LiBi2NbO6 (R3)

This crystal was modelled from LiLa2NbO6 (R3) by replacing La by Bi.

We optimised the atoms and lattice with plane-wave PBEsol in VASP, keeping the symmetry. For comparison we relaxed it with the hybrid HSE06 (VASP), the machine-learned potential MACE-MPA-0 and r2SCAN (VASP).

Computing times, on virtual CPUs of a shared Intel Xeon server
Method | k-points | One run
PBEsol (VASP) | 5×5×5 | 2 min on 1 CPU
r2SCAN (VASP) | 5×5×5 | 2.9 min on 2 CPUs
PBE0 (VASP) | 3×3×3 | 5.7 min on 16 CPUs
HSE06 (VASP) | 3×3×3 | 5.8 min on 16 CPUs
MACE-MPA-0 | n/a | under 1 s on 1 CPU
One run is the wall time to compute the 10-atom cell from scratch, at fixed geometry with those k-points, plus any analysis of its bands, orbitals and charges, which differs between methods. Semilocal runs correct the energies, forces and stresses of PBE0 (VASP) and HSE06 (VASP) for a coarse k-mesh, and a single run's time leaves them out.

Spin-orbit coupling is left out of the properties listed below, though the crystal holds Bi. The HSE06 k-mesh is coarse, which can put its gap about 0.05 eV off.

Property | PBEsol | HSE06 | MACE-MPA-0 | r2SCAN
Band gap (eV) | 2.96 | 4.37 | n/a | 3.39
Formation energy (eV/atom) | −1.963 | −1.905 | −1.993 | −2.053
Volume per atom (Å³) | 13.14 | 13.59 | 14.19 | 13.34
Mean static permittivity | 32.2 | n/a | n/a | n/a
Bulk modulus (GPa) | 66 | n/a | 51 | n/a
Harmonic-mean electron mass (m_e) | n/a | 0.882 | n/a | 1.339
Harmonic-mean hole mass (m_e) | n/a | 2.36 | n/a | n/a

In PBEsol the gap is indirect; the valence edge is mainly O p; the conduction edge is mainly Nb d and Bi p.

At 0 K, PBEsol finds no imaginary vibration at the zone centre.

The crystal is trigonal (R3). Its primitive cell in extended XYZ format, in Å:
10
Lattice="2.8322 1.6352 4.7286 -2.8322 1.6352 4.7286 0 -3.2703 4.7286" pbc="T T T"
Li 0 0 14.085
O -1.527 -0.234 8.549
O 0.966 -1.205 8.549
O 0.561 1.44 8.549
O -0.446 -1.639 6.24
O 1.642 0.433 6.24
O -1.196 1.206 6.24
Nb 0 0 7.107
Bi 0 0 3.18
Bi 0 0 10.18

Li has 6 O at 2.08 to 2.34 Å; Nb has 6 O at 1.91 to 2.11 Å; Bi has 6 O at 2.25 to 2.51 Å.